Relaxed structures: AlNbO4

In AlNbO4, one O atom in 24 (site 4 of 6) was replaced by F or P. All runs used one cell of 36 atoms, in which the atoms and the lattice relaxed.

F substituting for O (site 4 of 6) in AlNbO4 (P2), 1 in 24, spin-polarized, relaxed in r2SCAN:
36
Lattice="-6.0181 -5.4641 0.003 5.8875 -5.3245 -0.1787 -0.0706 5.5433 9.7635" pbc="T T T"
Al -2.926 -3.081 0.021
O -2.042 -7.502 0.588
O -1.702 -1.861 0.578
O 2.16 -4.119 1.187
O -3.4 -4.018 1.376
O -0.166 0.514 1.749
Nb -1.093 -6.696 1.884
Nb -0.919 -1.124 2.038
O 0.404 -7.645 2.318
Al -4.813 -3.951 2.313
F -0.382 -4.748 2.361
Al 1.1 -3.813 2.454
O 0.45 -2.194 2.605
O -2.242 -6.439 3.462
O -2.131 -1.073 3.54
O -4.448 -4.531 3.959
O 1.728 -4.324 4.019
Nb 2.902 -0.009 4.767
Nb -2.93 -0.109 4.94
O -1.934 -4.356 5.59
O -1.678 0.908 5.74
O 2.097 -1.125 6.084
O -3.803 -1.131 6.246
O -0.455 3.143 6.936
O -0.589 -2.23 6.964
Al -1.399 -3.794 7.196
Al -1.162 1.569 7.316
Nb 0.817 -1.184 7.507
O -0.071 -4.896 7.637
Nb -5.191 -1.208 7.597
O 0.163 0.498 7.787
O 3.302 1.661 8.249
O -2.433 1.62 8.414
O 1.521 -1.833 9.045
O 1.412 3.579 9.166
Al 2.684 2.386 9.661

F substituting for O (site 4 of 6) in AlNbO4 (P2), 1 in 24, spin-polarized, relaxed in PBEsol:
36
Lattice="-6.1803 -5.638 0 6.0727 -5.5231 -0.1618 -0.068 5.7202 9.8897" pbc="T T T"
Al -2.96 -3.061 0.071
O -1.824 -1.798 0.738
O -2.163 -7.638 0.756
O 2.15 -4.089 1.126
O -3.596 -3.946 1.392
O -0.087 0.433 1.826
Nb -1.117 -6.934 2.028
Nb -0.936 -1.146 2.166
F -0.304 -5.007 2.284
O 0.264 -8.036 2.439
Al -4.981 -4.074 2.351
Al 1.095 -3.925 2.42
O 0.326 -2.365 2.674
O -2.21 -6.493 3.572
O -2.115 -0.937 3.676
O -4.524 -4.659 3.977
O 1.788 -4.461 3.961
Nb 2.969 0.058 4.839
Nb -3.098 -0.012 4.977
O -2.112 -4.477 5.775
O -1.987 0.995 5.97
O 2.14 -1.141 6.065
O -4.03 -1.126 6.153
O -0.338 -2.611 7.035
O -0.285 2.964 7.013
Al -1.36 -4.036 7.338
Nb 0.905 -1.358 7.503
Al -1.166 1.499 7.489
O -0.188 -5.349 7.634
Nb -5.329 -1.371 7.565
O 0.042 0.232 7.755
O -2.557 -3.82 8.504
O -2.248 1.749 8.748
O 1.755 -1.87 9.017
O 1.619 3.745 9.114
Al 2.83 2.582 9.8

F substituting for O (site 4 of 6) in AlNbO4 (P2), 1 in 24, spin-polarized, relaxed in HSE06:
36
Lattice="-6.2154 -5.6482 0.0175 6.16 -5.5909 -0.1463 -0.097 5.7309 9.9036" pbc="T T T"
Al -2.967 -3.009 0.063
O -1.859 -1.768 0.807
O -2.219 -7.641 0.876
O 2.052 -4.013 1.029
O -3.697 -3.876 1.332
O -0.031 0.367 1.897
Nb -1.102 -7.027 2.125
Nb -0.937 -1.171 2.221
F -0.212 -5.118 2.357
Al -5.006 -4.076 2.362
Al 1.105 -3.946 2.397
O 0.257 -8.162 2.497
O 0.261 -2.445 2.714
O -2.163 -6.488 3.707
O -2.106 -0.894 3.728
O 1.935 -4.435 3.882
O -4.439 -4.625 3.963
Nb 2.997 0.072 4.877
Nb -3.151 0.045 4.96
O -2.179 -4.498 5.904
O -4.2 -1.067 6.025
O 2.07 -1.107 6.038
O -2.094 0.982 6.055
O -0.204 2.809 7.024
O -0.218 -2.798 7.1
Al -1.324 -4.147 7.434
Nb -5.388 -1.431 7.503
Nb 0.901 -1.431 7.512
Al -1.19 1.432 7.543
O -0.255 -5.556 7.64
O -0.086 0.073 7.786
O -2.424 -3.835 8.659
O -2.207 1.821 8.811
O -4.457 -1.873 8.967
O 1.86 -1.866 8.967
Al 2.862 2.622 9.804

P substituting for O (site 4 of 6) in AlNbO4 (P2), 1 in 24, spin-polarized, relaxed in r2SCAN:
36
Lattice="-6.1025 -5.5771 0.2499 6.111 -5.5818 -0.1526 -0.3163 5.4975 9.6971" pbc="T T T"
Al -2.859 -2.855 0.198
O -1.594 -7.687 0.786
O -1.886 -1.583 1.043
O 2.292 -3.735 1.152
O -3.929 -3.599 1.279
O -0.335 0.766 1.944
P -0.948 -4.672 2.284
Nb -1.113 -7.05 2.393
Al 1.182 -3.592 2.403
Nb -0.905 -0.907 2.384
Al -4.996 -3.809 2.54
O 0.601 -1.925 2.741
O 0.421 -7.859 2.977
O 3.608 -1.689 3.475
O -4.316 -4.682 3.929
O 1.792 -4.331 3.915
O -2.034 -0.763 3.954
Nb 2.719 -0.398 4.54
Nb 2.793 -5.492 4.887
O 1.529 -1.31 5.672
O -2.187 -5.176 5.885
O -4.382 -1.135 5.987
O -2.441 1.028 6.302
O -0.356 -3.285 7.035
O -0.11 2.329 7.037
Nb 0.641 -1.778 7.307
Al -1.478 -4.606 7.431
Nb -5.339 -1.678 7.585
O -0.461 -0.388 7.732
Al -1.285 1.168 7.672
O -0.419 -5.956 7.855
O -2.677 -4.186 8.528
O 1.914 -2.057 8.553
O -4.23 -1.894 8.987
O -2.04 1.66 9.087
Al 2.851 2.39 9.526

P substituting for O (site 4 of 6) in AlNbO4 (P2), 1 in 24, spin-polarized, relaxed in PBEsol:
36
Lattice="-6.1494 -5.6151 0.2697 6.123 -5.5842 -0.2225 -0.3735 5.5597 9.6834" pbc="T T T"
Al -2.867 -2.946 0.278
O -1.656 -7.687 0.703
O -1.941 -1.621 1.095
O 2.331 -3.718 1.152
O -4.037 -3.66 1.273
P -0.928 -4.665 1.933
O -0.383 0.741 1.972
Nb -1.169 -6.99 2.286
Al 1.158 -3.613 2.358
Nb -0.951 -0.928 2.426
Al -5.115 -3.816 2.541
O 0.546 -1.955 2.76
O 0.341 -7.843 2.878
O 3.609 -1.514 3.376
O -4.4 -4.644 3.95
O 1.765 -4.365 3.887
O -2.071 -0.777 3.999
Nb 2.703 -0.321 4.509
Nb 2.738 -5.554 4.852
O 1.527 -1.274 5.627
O -2.246 -5.115 5.853
O -4.5 -1.224 5.912
O -2.551 0.887 6.431
O -0.48 -3.129 6.996
O -0.37 2.478 7.031
Nb 0.65 -1.72 7.264
Al -1.527 -4.519 7.39
Nb -5.475 -1.659 7.528
Al -1.343 1.175 7.735
O -0.378 -5.819 7.754
O -0.324 -0.263 7.775
O 3.414 1.389 8.256
O 1.951 -2.136 8.44
O -4.352 -1.961 8.894
O -2.047 1.586 9.234
Al 2.811 2.419 9.471

P substituting for O (site 4 of 6) in AlNbO4 (P2), 1 in 24, spin-polarized, relaxed in HSE06:
36
Lattice="-6.0868 -5.6345 0.1091 6.1095 -5.6564 -0.1018 -0.1692 5.6417 9.7621" pbc="T T T"
O -1.693 -1.708 0.733
O -1.904 -7.904 0.995
O 2.01 -4.041 1.051
O -3.627 -3.667 1.347
O -0.075 0.556 1.841
Nb -0.84 -1.057 2.167
Al 1.048 -3.853 2.409
Nb -1.173 -7.36 2.526
Al -4.836 -3.995 2.455
P -1.096 -4.959 2.653
O 0.489 -2.194 2.68
O 0.397 -8.193 2.889
O -2.078 -0.854 3.626
O -4.183 -4.808 3.897
O 1.806 -4.525 3.869
O 3.704 -1.854 3.861
Nb 3.048 -0.239 4.691
Nb 2.961 -5.594 4.756
O -1.929 -4.958 5.884
O 1.915 -1.098 5.932
O -2.065 1.054 5.872
O -4.069 -1.072 6.019
O -0.164 2.793 7.008
O -0.27 -2.901 7.066
Al -1.238 -4.349 7.428
Nb 0.798 -1.47 7.431
Al -1.229 1.436 7.417
Nb -5.184 -1.45 7.552
O -0.224 0.009 7.692
O -0.058 -5.626 7.798
O -2.455 -4.081 8.555
O -2.334 1.82 8.609
O 1.806 -1.836 8.871
O -4.221 -1.917 8.99
Al 2.823 2.406 9.668
Al -3.081 2.78 9.791
